Relaxed structures: SrAgNiAs2

One point defect at a time was put into strained SrAgNiAs2: As vacancy; Ag vacancy; As-on-Ag antisite. The perfect cell has 25 atoms. Its lattice was held, and the atoms relaxed.

SrAgNiAs2 (I-4m2), under +2% of biaxial strain in the (001) plane, relaxed in PBEsol:
{"group": "I-4m2", "cell": {"a": 4.34, "c": 10.336}, "sites": [["Ag", "2d", 0, 0.5, 0.75], ["As", "4e", 0, 0, 0.3755], ["Ni", "2c", 0, 0.5, 0.25], ["Sr", "2a", 0, 0, 0]]}

A neutral As vacancy in SrAgNiAs2 (I-4m2), under +2% of biaxial strain in the (001) plane, 25-atom cell, relaxed in PBEsol:
24
Lattice="-2.1698 6.5094 -5.1681 6.5094 2.1698 5.1681 6.5094 2.1698 -5.1681" pbc="T T T"
Sr 4.34 8.635 -10.278
Ni 6.509 8.679 -7.759
Ag 4.443 6.418 -7.688
As 4.34 4.34 -6.155
Sr 6.568 6.584 -5.22
Sr 2.169 6.554 -5.11
As 8.709 8.604 -3.835
As 0.283 4.331 -3.701
As 8.396 4.348 -3.701
Ag 2.989 4.293 -3.003
Ag 5.691 4.386 -3.003
Ni 8.712 6.494 -2.537
Ag 6.509 8.679 -2.47
Ni 4.323 1.864 -2.436
Ni 4.356 6.815 -2.436
As 6.483 2.3 -1.482
As 2.196 6.379 -1.482
As 2.153 2.323 -1.38
As 6.526 6.357 -1.38
Sr 8.621 4.265 -0.052
Sr 4.34 4.34 0.024
As 6.48 2.245 1.333
Ag 4.236 2.262 2.648
Ni 6.477 4.356 2.631

A neutral Ag vacancy in SrAgNiAs2 (I-4m2), under +2% of biaxial strain in the (001) plane, 25-atom cell, relaxed in PBEsol:
{"group": "I-4", "cell": {"a": 9.704, "c": 10.336}, "sites": [["Ag", "8g", 0.1142, 0.3008, 0.5074], ["As", "4f", 0, 0.5, 0.1207], ["As", "8g", 0.0859, 0.8275, 0.8894], ["As", "8g", 0.0961, 0.7979, 0.6285], ["Ni", "2b", 0, 0, 0.5], ["Ni", "8g", 0.0967, 0.2937, 0.0004], ["Sr", "2d", 0, 0.5, 0.75], ["Sr", "8g", 0.0988, 0.7984, 0.2499]]}

A neutral As-on-Ag antisite in SrAgNiAs2 (I-4m2), under +2% of biaxial strain in the (001) plane, 25-atom cell, relaxed in PBEsol:
25
Lattice="-2.1698 6.5094 -5.1681 6.5094 2.1698 5.1681 6.5094 2.1698 -5.1681" pbc="T T T"
Ag 4.384 6.277 -7.828
Ni 6.554 8.899 -7.669
As 4.508 8.468 -6.349
Sr 2.228 6.494 -5.254
Sr 6.577 6.476 -5.186
As 4.319 4.631 -3.874
As -0.012 4.664 -3.916
As 8.695 8.99 -3.822
As 8.619 4.617 -3.649
Ni 3.998 2.519 -2.657
Ag 6.531 8.396 -2.701
As 2.106 3.859 -2.566
Ag 6.365 3.958 -2.613
Ni 8.702 6.738 -2.551
Ni 4.318 6.677 -2.488
As 2.182 6.273 -1.316
As 6.458 6.303 -1.32
As 10.832 6.318 -1.334
As 2.156 1.859 -1.105
Sr 12.934 4.346 -0.06
Sr 8.665 4.358 -0.132
Sr 4.331 4.325 -0.002
As 6.535 2.475 1.355
Ag 4.372 1.879 2.459
Ni 6.705 4.679 2.521
